Crystal record: Ta2Nb2As3P5 (P1)

Ta2Nb2As3P5 was modelled from TaNbAs4 (Cm) by replacing 62.5% of the As by P in an ordered pattern.

Method
Our DFT code relaxed the cell in r2SCAN, with our DFT code's soft PAW datasets, plane waves to 500 eV, Gaussian smearing of 0.02 eV. A copy was also relaxed with PBEsol (our DFT code), the machine-learned potential PET-OMat-S and the hybrid HISS (our DFT code).

Computing times, on virtual CPUs of a shared AMD EPYC server
Method | k-points | One run
r2SCAN (our DFT code) | 5×4×4 | 2.4 min on 1 CPU
PBEsol (our DFT code) | 5×4×4 | 81 s on 1 CPU
SCAN (VASP) | 5×4×4 | not given
TM (VASP) | 5×4×4 | not given
HSE06 (VASP) | 3×2×2 | not given
HISS (our DFT code) | 3×3×3 | 2.2 min on 1 CPU
PET-OMat-S | n/a | under 1 s on 1 CPU
One run is the wall time to compute the 12-atom cell from scratch, at fixed geometry with those k-points, plus any analysis of its bands, orbitals and charges, which differs between methods. Semilocal runs correct the energies, forces and stresses of HISS (our DFT code) for a coarse k-mesh, and a single run's time leaves them out.

The formation energy's elemental references include orthorhombic P. HISS is a doubly range-separated hybrid on PBE, with exact exchange only at middle range.

Structure
The crystal is triclinic (P1). Its primitive cell in POSCAR format:
Ta2Nb2As3P5
1.0
-4.5261 1.668 0.0053
0.0007 6.6742 -0.0015
-0.8023 -1.6671 -6.6779
P As Nb Ta
5 3 2 2
Direct
0.6457 0.6707 0.3302
0.6415 0.1729 0.3318
0.1668 0.1341 0.7036
0.1645 0.6352 0.7042
0.5875 0.3289 0.9027
0.1488 0.7821 0.2769
0.1461 0.2837 0.2792
0.5759 0.8329 0.9098
0.7584 0.9633 0.6052
0.7559 0.4607 0.6067
0.9907 0.0052 0.0002
0.0027 0.4965 0.9978

Properties
Property | r2SCAN | PBEsol | PET-OMat-S | HISS
Formation energy (eV/atom) | −0.678 | −0.689 | −0.547 | n/a
Volume per atom (Å³) | 16.81 | 16.38 | 17.08 | 16.38
Bulk modulus (GPa) | 155 | 159 | 129 | n/a
Shear modulus (GPa) | 111 | 110 | 84 | n/a
Debye temperature from elasticity (K) | 489 | 486 | 427 | n/a

It has no band gap in r2SCAN.

Stability
At 0 K, PBEsol finds no imaginary vibration at the zone centre. Its r2SCAN energy of mixing from TaNbAs4 and TaNbP4 in the Cm structure is +17 meV/atom.